Crystal record: Mg2MoB6 (P6/mmm)

This crystal was built from Mg2WB6 (P6/mmm; itself made from MgB2 by substitution) by replacing W by Mo.

Structure relaxed by PBEsol in the program GPAW. Relaxed separately: the machine-learned potential PET-OMat-S.

Computing times, on virtual CPUs of a shared server
Method | k-points | One run
PBEsol (GPAW) | 13×13×3 | 2.7 min on 2 CPUs
r2SCAN (Quantum ESPRESSO) | 13×13×3 | not given
PET-OMat-S | n/a | under 1 s on 1 CPU
One run is the wall time to compute the 9-atom cell from scratch, at fixed geometry with those k-points, plus any analysis of its bands, orbitals and charges, which differs between methods.

The density of states is a broadened average over interpolated bands, and can be 20% or more from the value at the Fermi level itself. In a related crystal, the density of states at E_F still moved on a denser k-mesh.

Hexagonal, P6/mmm (No. 191), with a = 3.014 Å, c = 10.460 Å
B 4h (1/3, 2/3, 0.1590), 2d (1/3, 2/3, 1/2)
Mg 2e (0, 0, 0.3355)
Mo 1a (0, 0, 0)

Property | PBEsol | PET-OMat-S
Formation energy (eV/atom) | −0.255 | −0.219
Volume per atom (Å³) | 9.14 | 9.26
Bulk modulus (GPa) | n/a | 187
Density of states at E_F (states/eV per atom) | 0.26 | n/a

It has no band gap in PBEsol, and the states at the Fermi level are mainly Mo d and B p.

At 0 K, PET-OMat-S finds no imaginary vibration in a supercell of 36 atoms.